Relaxed structures: CO2

Films of CO2 with (0001) faces were cut to different thicknesses. Each has the bulk's composition, and bare surfaces. The in-plane lattice was held at the bulk's, and all atoms relaxed.

CO2 (P3121), relaxed in PBE (CP2K):
{"group": "P3_121", "cell": {"a": 4.075, "c": 4.632}, "sites": [["C", "3a", 0, 0.4648, "2/3"], ["O", "6c", 0.1068, 0.7149, 0.4296]]}

The (0001) surface of CO2 (P3121), 4.6 Å film, relaxed in PBEsol (GPAW):
9
Lattice="4.0221 0 0 -2.0111 3.4833 0 0 0 16.9401" pbc="T T F"
O 2.609 0.774 6.177
C 3.045 1.335 7.124
O 0.369 1.357 7.36
O 2.38 2.076 8.077
C 1.055 1.828 8.47
O 0.608 3.099 8.863
O 0.991 0.998 9.58
C -0.367 3.304 9.816
O -0.634 2.647 10.763

The (0001) surface of CO2 (P3121), 4.6 Å film, relaxed in PBE (CP2K):
9
Lattice="4.0752 0 0 -2.0376 3.5292 0 0 0 16.9401" pbc="T T F"
O 2.645 0.831 6.128
C 3.073 1.365 7.1
O 0.362 1.365 7.349
O 2.4 2.086 8.08
C 1.057 1.832 8.47
O 0.607 3.122 8.86
O 1.001 0.996 9.591
C -0.354 3.344 9.84
O -0.603 2.706 10.812

The (0001) surface of CO2 (P3121), 6.1 Å film, relaxed in PBEsol (GPAW):
12
Lattice="4.0221 0 0 -2.0111 3.4833 0 0 0 18.4711" pbc="T T F"
O 2.644 0.712 6.2
C 3.064 1.318 7.127
O 0.387 1.387 7.364
O 2.392 2.083 8.049
C 1.085 1.846 8.471
O 0.662 3.115 8.897
O 0.994 0.984 9.574
C -0.13 3.466 10
O -0.989 2.453 10.422
O 2.627 0.358 11.107
C -0.662 1.489 11.344
O 0.072 1.55 12.271

The (0001) surface of CO2 (P3121), 6.1 Å film, relaxed in PBE (CP2K):
12
Lattice="4.0752 0 0 -2.0376 3.5292 0 0 0 18.4711" pbc="T T F"
O 2.692 0.754 6.155
C 3.104 1.347 7.099
O 0.393 1.411 7.342
O 2.423 2.103 8.038
C 1.102 1.856 8.463
O 0.682 3.143 8.901
O 1.013 0.981 9.57
C -0.121 3.503 10.008
O -0.995 2.483 10.433
O 2.656 0.365 11.129
C -0.681 1.515 11.372
O 0.039 1.575 12.316

The (0001) surface of CO2 (P3121), 7.7 Å film, relaxed in PBEsol (GPAW):
15
Lattice="4.0221 0 0 -2.0111 3.4833 0 0 0 20.002" pbc="T T F"
O 2.64 0.733 6.205
C 3.064 1.339 7.129
O 0.387 1.406 7.361
O 2.392 2.107 8.051
C 1.086 1.861 8.469
O 0.647 3.123 8.902
O 0.996 0.996 9.562
C 1.864 0 10.001
O -1.015 2.487 10.44
O 2.658 0.36 11.1
C -0.925 1.622 11.533
O 0.381 1.377 11.951
O 2.399 2.077 12.641
C 1.053 2.144 12.873
O 0.629 2.751 13.798

The (0001) surface of CO2 (P3121), 7.7 Å film, relaxed in PBE (CP2K):
15
Lattice="4.0752 0 0 -2.0376 3.5292 0 0 0 20.002" pbc="T T F"
O 2.685 0.791 6.145
C 3.1 1.379 7.092
O 0.39 1.435 7.331
O 2.42 2.132 8.036
C 1.098 1.878 8.454
O 0.658 3.156 8.895
O 1.009 0.998 9.55
C 1.895 0 10.001
O -1.028 2.531 10.452
O 2.696 0.373 11.107
C -0.94 1.651 11.548
O 0.382 1.397 11.966
O 2.427 2.094 12.671
C 1.063 2.151 12.911
O 0.647 2.738 13.857
